Relaxed structures: Ru3Co5Si8

In Ru3Co5Si8, one Co atom in 10 (next to 7 Si) was replaced by Ga, Ir or Pt. All runs used one cell of 32 atoms, in which the atoms and the lattice relaxed.

Ru3Co5Si8 (R3), spin-polarized, relaxed in PBEsol:
{"group": "R3", "cell": {"a": 6.389, "c": 15.639}, "sites": [["Co", "3a", 0, 0, 0.0655], ["Co", "3a", 0, 0, 0.5733], ["Co", "9b", 0.0932, 0.4013, 0.9766], ["Ru", "9b", 0.0851, 0.4017, 0.4762], ["Si", "3a", 0, 0, 0.4184], ["Si", "3a", 0, 0, 0.9233], ["Si", "9b", 0.0431, 0.7685, 0.6891], ["Si", "9b", 0.0465, 0.7705, 0.198]]}

Ga substituting for Co (next to 7 Si) in Ru3Co5Si8 (R3), 1 in 10, spin-polarized, relaxed in PBEsol:
{"group": "R3", "cell": {"a": 6.416, "c": 31.524}, "sites": [["Co", "3a", 0, 0, 0.2121], ["Co", "3a", 0, 0, 0.4657], ["Co", "3a", 0, 0, 0.9679], ["Co", "9b", 0.0758, 0.6667, 0.0127], ["Co", "9b", 0.0927, 0.6942, 0.5126], ["Ga", "3a", 0, 0, 0.712], ["Ru", "9b", 0.0848, 0.6869, 0.2617], ["Ru", "9b", 0.0921, 0.7034, 0.762], ["Si", "3a", 0, 0, 0.0391], ["Si", "3a", 0, 0, 0.2901], ["Si", "3a", 0, 0, 0.5382], ["Si", "3a", 0, 0, 0.7942], ["Si", "9b", 0.0286, 0.2505, 0.4044], ["Si", "9b", 0.0379, 0.4136, 0.3179], ["Si", "9b", 0.0448, 0.2752, 0.1555], ["Si", "9b", 0.0459, 0.278, 0.9001]]}

Ir substituting for Co (next to 7 Si) in Ru3Co5Si8 (R3), 1 in 10, spin-polarized, relaxed in PBEsol:
{"group": "R3", "cell": {"a": 6.421, "c": 31.424}, "sites": [["Co", "3a", 0, 0, 0.2133], ["Co", "3a", 0, 0, 0.4678], ["Co", "3a", 0, 0, 0.967], ["Co", "9b", 0.0934, 0.6926, 0.5119], ["Co", "9b", 0.097, 0.6953, 0.0115], ["Ir", "3a", 0, 0, 0.7134], ["Ru", "9b", 0.0848, 0.6837, 0.2617], ["Ru", "9b", 0.086, 0.6807, 0.7624], ["Si", "3a", 0, 0, 0.0384], ["Si", "3a", 0, 0, 0.2903], ["Si", "3a", 0, 0, 0.5387], ["Si", "3a", 0, 0, 0.7933], ["Si", "9b", 0.0417, 0.2635, 0.4014], ["Si", "9b", 0.0423, 0.2814, 0.6538], ["Si", "9b", 0.0434, 0.2742, 0.1558], ["Si", "9b", 0.0467, 0.2767, 0.9008]]}

Pt substituting for Co (next to 7 Si) in Ru3Co5Si8 (R3), 1 in 10, spin-polarized, relaxed in PBEsol:
{"group": "R3", "cell": {"a": 6.417, "c": 31.532}, "sites": [["Co", "3a", 0, 0, 0.0325], ["Co", "3a", 0, 0, 0.5324], ["Co", "3a", 0, 0, 0.7867], ["Co", "9b", 0.0258, 0.7591, 0.1544], ["Co", "9b", 0.0291, 0.7648, 0.6553], ["Pt", "3a", 0, 0, 0.2883], ["Ru", "9b", 0.0173, 0.7516, 0.4051], ["Ru", "9b", 0.0179, 0.753, 0.9037], ["Si", "3a", 0, 0, 0.2064], ["Si", "3a", 0, 0, 0.4614], ["Si", "3a", 0, 0, 0.7097], ["Si", "3a", 0, 0, 0.961], ["Si", "9b", 0.0902, 0.3823, 0.0138], ["Si", "9b", 0.1021, 0.3922, 0.5108], ["Si", "9b", 0.1033, 0.3901, 0.766], ["Si", "9b", 0.1115, 0.406, 0.2648]]}
